Relaxed structures from a DFT study of Ga on Zr's site in ZrO2 (Pca21)

They can include metastable forms and reference structures, such as a clean host or a free molecule. Learned potentials proposed many of the starting structures, and made any amorphous part.

A periodic cell (GaO64Zr31, charge -3), relaxed in DD-RSH-CAM:
96
Lattice="10.5722 0 0 5.2861 -10.1442 0 5.2861 0 -10.1948" pbc="T T T"
Zr 15.991 -8.947 -10.192
Ga 10.651 -8.807 -10.154
Zr 16.026 -3.889 -10.159
Zr 13.347 -1.202 -10.156
O 14.643 -9.99 -8.923
O 12.015 -5.238 -8.923
O 17.303 -5.247 -8.894
O 9.368 -4.906 -8.922
O 14.681 -4.946 -8.909
O 11.937 -0.19 -8.943
O 19.764 -10.103 -8.801
O 6.792 -0.298 -8.786
O 16.59 -7.944 -8.392
O 8.66 -7.299 -8.401
O 13.964 -7.328 -8.432
O 5.996 -2.886 -8.37
O 11.303 -2.861 -8.41
O 8.681 -2.266 -8.392
O 13.961 -2.335 -8.42
O 11.366 -7.885 -8.124
Zr 18.339 -8.996 -7.674
Zr 5.116 -1.169 -7.657
Zr 10.38 -1.2 -7.669
Zr 13.007 -8.977 -7.631
Zr 10.384 -6.27 -7.617
Zr 15.692 -6.286 -7.642
Zr 7.752 -3.884 -7.641
Zr 13.042 -3.911 -7.633
O 14.404 -10.007 -6.374
O 6.443 -5.232 -6.36
O 9.088 -4.913 -6.353
O 14.383 -4.931 -6.369
O 11.762 -0.171 -6.415
O 9.121 -9.961 -6.31
O 11.737 -5.236 -6.345
O 6.447 -0.163 -6.313
O 7.206 -7.924 -5.872
O 15.13 -7.297 -5.866
O 7.198 -2.847 -5.856
O 4.554 -2.225 -5.858
O 9.851 -2.228 -5.865
O 9.855 -7.269 -5.812
O 12.489 -2.858 -5.843
O 12.534 -7.976 -5.726
Zr 16.032 -8.969 -5.113
Zr 10.73 -8.945 -5.069
Zr 8.09 -6.286 -5.072
Zr 13.383 -6.278 -5.062
Zr 5.448 -3.876 -5.088
Zr 10.726 -3.87 -5.069
Zr 8.097 -1.193 -5.081
Zr 13.38 -1.185 -5.085
O 12.022 -0.117 -3.905
O 9.396 -10.004 -3.797
O 14.69 -9.98 -3.842
O 6.779 -5.196 -3.83
O 12.037 -5.225 -3.805
O 9.407 -4.922 -3.815
O 14.684 -4.918 -3.831
O 6.75 -0.173 -3.796
O 6.014 -7.9 -3.353
O 8.665 -2.263 -3.368
O 11.286 -7.937 -3.27
O 8.69 -7.311 -3.345
O 13.938 -7.288 -3.297
O 6 -2.838 -3.313
O 11.281 -2.842 -3.293
O 3.358 -2.217 -3.31
Zr 7.74 -8.968 -2.518
Zr 13.045 -8.969 -2.53
Zr 5.12 -6.265 -2.522
Zr 10.407 -6.268 -2.537
Zr 7.766 -3.87 -2.542
Zr 13.035 -3.853 -2.519
Zr 5.121 -1.177 -2.518
Zr 10.408 -1.163 -2.481
O 1.431 -0.419 -1.439
O 8.912 -0.084 -1.416
O 6.457 -5.17 -1.288
O 11.763 -5.246 -1.269
O 9.107 -4.905 -1.277
O 3.821 -4.769 -1.283
O 6.401 -0.131 -1.268
O 9.154 -9.907 -1.249
O 7.323 -7.797 -0.919
O 4.503 -7.044 -0.803
O 7.172 -2.838 -0.78
O 12.523 -7.959 -0.732
O 9.915 -7.233 -0.738
O 1.925 -2.923 -0.681
O 9.859 -2.251 -0.738
O 4.551 -2.176 -0.745
Zr 8.094 -6.262 0.001
Zr 13.395 -6.249 -0.016
Zr 5.416 -3.872 -0.002
Zr 2.765 -1.155 -0.007
